Relaxed structures: Li3TaSSe3

In Li3TaSSe3, a fraction x of the Li atoms was replaced by Na. Every composition used one cell of 8 atoms with 3 of these sites, and the atoms and the lattice relaxed.

NaLi2TaSSe3 (Cm), relaxed in PBEsol:
{"group": "Cm", "cell": {"a": 8.875, "b": 8.612, "c": 7.001, "beta": 92.13}, "sites": [["Li", "4b", 0.4189, 0.2549, 0.8336], ["Na", "2a", 0.1662, 0, 0.3273], ["S", "2a", 0.4617, 0.5, 0.0077], ["Se", "2a", 0.3959, 0, 0.0294], ["Se", "4b", 0.1646, 0.2312, 0.6388], ["Ta", "2a", 0.1701, 0, 0.8299]]}

Na2LiTaSSe3 (Cm), relaxed in PBEsol:
{"group": "Cm", "cell": {"a": 10.028, "b": 9.841, "c": 6.205, "beta": 92.35}, "sites": [["Li", "2a", 0.3346, 0.5, 0.6743], ["Na", "4b", 0.0797, 0.2476, 0.1636], ["S", "2a", 0.0103, 0, 0.9607], ["Se", "2a", 0.1359, 0.5, 0.9311], ["Se", "4b", 0.3344, 0.3027, 0.3986], ["Ta", "2a", 0.3303, 0.5, 0.1704]]}
